Relaxed structures: TiNi4Al5

Biaxial strain was applied to TiNi4Al5 in the (001) plane. Positive strain is tensile. Indices refer to the conventional cell of the ordered crystal (P4/mmm). The atoms and the rest of the lattice relaxed, so that the only stress is the imposed one.

TiNi4Al5 (P4/mmm), relaxed in TPSS (VASP):
{"group": "P4/mmm", "cell": {"a": 2.864, "c": 15.394}, "sites": [["Al", "1d", 0.5, 0.5, 0.5], ["Al", "2h", 0.5, 0.5, 0.1266], ["Al", "2h", 0.5, 0.5, 0.3135], ["Ni", "2g", 0, 0, 0.2204], ["Ni", "2g", 0, 0, 0.4068], ["Ti", "1a", 0, 0, 0]]}

TiNi4Al5 (P4/mmm), -2% biaxial strain in the (001) plane, relaxed in r2SCAN (VASP):
{"group": "P4/mmm", "cell": {"a": 2.801, "c": 15.755}, "sites": [["Al", "1d", 0.5, 0.5, 0.5], ["Al", "2h", 0.5, 0.5, 0.1273], ["Al", "2h", 0.5, 0.5, 0.3137], ["Ni", "2g", 0, 0, 0.2208], ["Ni", "2g", 0, 0, 0.407], ["Ti", "1a", 0, 0, 0]]}

TiNi4Al5 (P4/mmm), -2% biaxial strain in the (001) plane, relaxed in PBEsol (VASP):
{"group": "P4/mmm", "cell": {"a": 2.799, "c": 15.765}, "sites": [["Al", "1d", 0.5, 0.5, 0.5], ["Al", "2h", 0.5, 0.5, 0.1261], ["Al", "2h", 0.5, 0.5, 0.3131], ["Ni", "2g", 0, 0, 0.2199], ["Ni", "2g", 0, 0, 0.4067], ["Ti", "1a", 0, 0, 0]]}

TiNi4Al5 (P4/mmm), -2% biaxial strain in the (001) plane, relaxed in TPSS (VASP):
{"group": "P4/mmm", "cell": {"a": 2.807, "c": 15.8}, "sites": [["Al", "1d", 0.5, 0.5, 0.5], ["Al", "2h", 0.5, 0.5, 0.126], ["Al", "2h", 0.5, 0.5, 0.3131], ["Ni", "2g", 0, 0, 0.2199], ["Ni", "2g", 0, 0, 0.4067], ["Ti", "1a", 0, 0, 0]]}

TiNi4Al5 (P4/mmm), -1% biaxial strain in the (001) plane, relaxed in r2SCAN (VASP):
{"group": "P4/mmm", "cell": {"a": 2.83, "c": 15.545}, "sites": [["Al", "1d", 0.5, 0.5, 0.5], ["Al", "2h", 0.5, 0.5, 0.1277], ["Al", "2h", 0.5, 0.5, 0.3139], ["Ni", "2g", 0, 0, 0.2211], ["Ni", "2g", 0, 0, 0.407], ["Ti", "1a", 0, 0, 0]]}

TiNi4Al5 (P4/mmm), -1% biaxial strain in the (001) plane, relaxed in PBEsol (VASP):
{"group": "P4/mmm", "cell": {"a": 2.828, "c": 15.536}, "sites": [["Al", "1d", 0.5, 0.5, 0.5], ["Al", "2h", 0.5, 0.5, 0.1265], ["Al", "2h", 0.5, 0.5, 0.3133], ["Ni", "2g", 0, 0, 0.2201], ["Ni", "2g", 0, 0, 0.4067], ["Ti", "1a", 0, 0, 0]]}

TiNi4Al5 (P4/mmm), -1% biaxial strain in the (001) plane, relaxed in TPSS (VASP):
{"group": "P4/mmm", "cell": {"a": 2.836, "c": 15.571}, "sites": [["Al", "1d", 0.5, 0.5, 0.5], ["Al", "2h", 0.5, 0.5, 0.1263], ["Al", "2h", 0.5, 0.5, 0.3133], ["Ni", "2g", 0, 0, 0.2202], ["Ni", "2g", 0, 0, 0.4067], ["Ti", "1a", 0, 0, 0]]}

TiNi4Al5 (P4/mmm), +1% biaxial strain in the (001) plane, relaxed in r2SCAN (VASP):
{"group": "P4/mmm", "cell": {"a": 2.887, "c": 15.222}, "sites": [["Al", "1d", 0.5, 0.5, 0.5], ["Al", "2h", 0.5, 0.5, 0.1282], ["Al", "2h", 0.5, 0.5, 0.3143], ["Ni", "2g", 0, 0, 0.2215], ["Ni", "2g", 0, 0, 0.4073], ["Ti", "1a", 0, 0, 0]]}

TiNi4Al5 (P4/mmm), +1% biaxial strain in the (001) plane, relaxed in PBEsol (VASP):
{"group": "P4/mmm", "cell": {"a": 2.885, "c": 15.196}, "sites": [["Al", "1d", 0.5, 0.5, 0.5], ["Al", "2h", 0.5, 0.5, 0.1269], ["Al", "2h", 0.5, 0.5, 0.3136], ["Ni", "2g", 0, 0, 0.2205], ["Ni", "2g", 0, 0, 0.4069], ["Ti", "1a", 0, 0, 0]]}

TiNi4Al5 (P4/mmm), +1% biaxial strain in the (001) plane, relaxed in TPSS (VASP):
{"group": "P4/mmm", "cell": {"a": 2.893, "c": 15.23}, "sites": [["Al", "1d", 0.5, 0.5, 0.5], ["Al", "2h", 0.5, 0.5, 0.1268], ["Al", "2h", 0.5, 0.5, 0.3137], ["Ni", "2g", 0, 0, 0.2206], ["Ni", "2g", 0, 0, 0.4069], ["Ti", "1a", 0, 0, 0]]}

TiNi4Al5 (P4/mmm), +2% biaxial strain in the (001) plane, relaxed in r2SCAN (VASP):
{"group": "P4/mmm", "cell": {"a": 2.916, "c": 15.064}, "sites": [["Al", "1d", 0.5, 0.5, 0.5], ["Al", "2h", 0.5, 0.5, 0.1283], ["Al", "2h", 0.5, 0.5, 0.3144], ["Ni", "2g", 0, 0, 0.2216], ["Ni", "2g", 0, 0, 0.4075], ["Ti", "1a", 0, 0, 0]]}

TiNi4Al5 (P4/mmm), +2% biaxial strain in the (001) plane, relaxed in PBEsol (VASP):
{"group": "P4/mmm", "cell": {"a": 2.913, "c": 15.037}, "sites": [["Al", "1d", 0.5, 0.5, 0.5], ["Al", "2h", 0.5, 0.5, 0.127], ["Al", "2h", 0.5, 0.5, 0.3137], ["Ni", "2g", 0, 0, 0.2206], ["Ni", "2g", 0, 0, 0.407], ["Ti", "1a", 0, 0, 0]]}

TiNi4Al5 (P4/mmm), +2% biaxial strain in the (001) plane, relaxed in TPSS (VASP):
{"group": "P4/mmm", "cell": {"a": 2.922, "c": 15.069}, "sites": [["Al", "1d", 0.5, 0.5, 0.5], ["Al", "2h", 0.5, 0.5, 0.1269], ["Al", "2h", 0.5, 0.5, 0.3137], ["Ni", "2g", 0, 0, 0.2207], ["Ni", "2g", 0, 0, 0.4071], ["Ti", "1a", 0, 0, 0]]}

TiNi4Al5 (P4/mmm), +2% biaxial strain in the (001) plane, other dimensions held, relaxed in r2SCAN (VASP):
{"group": "P4/mmm", "cell": {"a": 2.916, "c": 15.379}, "sites": [["Al", "1d", 0.5, 0.5, 0.5], ["Al", "2h", 0.5, 0.5, 0.129], ["Al", "2h", 0.5, 0.5, 0.3148], ["Ni", "2g", 0, 0, 0.2224], ["Ni", "2g", 0, 0, 0.4076], ["Ti", "1a", 0, 0, 0]]}

TiNi4Al5 (P4/mmm), +2% biaxial strain in the (001) plane, other dimensions held, relaxed in PBEsol (VASP):
{"group": "P4/mmm", "cell": {"a": 2.913, "c": 15.357}, "sites": [["Al", "1d", 0.5, 0.5, 0.5], ["Al", "2h", 0.5, 0.5, 0.1277], ["Al", "2h", 0.5, 0.5, 0.3141], ["Ni", "2g", 0, 0, 0.2213], ["Ni", "2g", 0, 0, 0.4072], ["Ti", "1a", 0, 0, 0]]}

TiNi4Al5 (P4/mmm), +2% biaxial strain in the (001) plane, other dimensions held, relaxed in TPSS (VASP):
{"group": "P4/mmm", "cell": {"a": 2.922, "c": 15.394}, "sites": [["Al", "1d", 0.5, 0.5, 0.5], ["Al", "2h", 0.5, 0.5, 0.1276], ["Al", "2h", 0.5, 0.5, 0.3142], ["Ni", "2g", 0, 0, 0.2214], ["Ni", "2g", 0, 0, 0.4072], ["Ti", "1a", 0, 0, 0]]}
